Relaxed structures: AlBNP

The amount of Ti in strained AlBNP was varied, by putting it in place of one Al atom in cells of 48, 32 and 16 atoms. In each cell the atoms and the lattice normal to the strained plane relaxed.

Ti substituting for Al in AlBNP (P-6m2), under +1.5% of biaxial strain in the (0001) plane (on the ordered crystal's own axes), 8.33% Ti, relaxed in PBE+D3(BJ) (VASP):
{"group": "R32", "cell": {"a": 11.114, "c": 18.915}, "sites": [["Al", "6c", 0, 0, 0.3349], ["Al", "9d", 0, 0.5003, 0], ["Al", "18f", 0.0047, 0.5032, 0.3335], ["B", "9e", 0, 0.3334, 0.5], ["B", "9e", 0, 0.8333, 0.5], ["B", "18f", 0.0001, 0.8333, 0.1636], ["N", "9d", 0, 0.1709, 0], ["N", "9d", 0, 0.6667, 0], ["N", "18f", 0.0016, 0.1664, 0.3329], ["P", "3b", 0, 0, 0.5], ["P", "6c", 0, 0, 0.1524], ["P", "9e", 0, 0.5003, 0.5], ["P", "18f", 0, 0.5001, 0.833], ["Ti", "3a", 0, 0, 0]]}

Ti substituting for Al in AlBNP (P-6m2), under +1.5% of biaxial strain in the (0001) plane (on the ordered crystal's own axes), 12.5% Ti, spin-polarized, relaxed in PBE+D3(BJ) (VASP):
{"group": "Fmm2", "cell": {"a": 12.487, "b": 12.833, "c": 11.114}, "sites": [["Al", "4a", 0, 0, 0.0825], ["Al", "8c", 0, 0.1258, 0.8369], ["Al", "8c", 0, 0.1267, 0.3296], ["Al", "8c", 0, 0.2477, 0.0819], ["B", "8b", 0.25, 0.25, 0.2506], ["B", "8d", 0.2482, 0, 0.7507], ["B", "16e", 0.2454, 0.125, 0.5006], ["N", "4a", 0, 0, 0.412], ["N", "4a", 0, 0, 0.917], ["N", "8c", 0, 0.1241, 0.1645], ["N", "8c", 0, 0.128, 0.669], ["N", "8c", 0, 0.2488, 0.4166], ["P", "8b", 0.25, 0.25, 0.0835], ["P", "8d", 0.2266, 0, 0.584], ["P", "16e", 0.2497, 0.125, 0.3338], ["Ti", "4a", 0, 0, 0.583]]}

Ti substituting for Al in AlBNP (P-6m2), under +1.5% of biaxial strain in the (0001) plane (on the ordered crystal's own axes), 25% Ti, spin-polarized, relaxed in PBE+D3(BJ) (VASP):
{"group": "P3m1", "cell": {"a": 6.416, "c": 6.113}, "sites": [["Al", "3d", 0.5017, 0.0034, 0.4793], ["B", "1b", "1/3", "2/3", 0.9925], ["B", "3d", 0.3339, 0.167, 0.9895], ["N", "1c", "2/3", "1/3", 0.4965], ["N", "3d", 0.167, 0.334, 0.5024], ["P", "1a", 0, 0, 0.001], ["P", "3d", 0.0002, 0.5001, 0.0143], ["Ti", "1a", 0, 0, 0.5682]]}
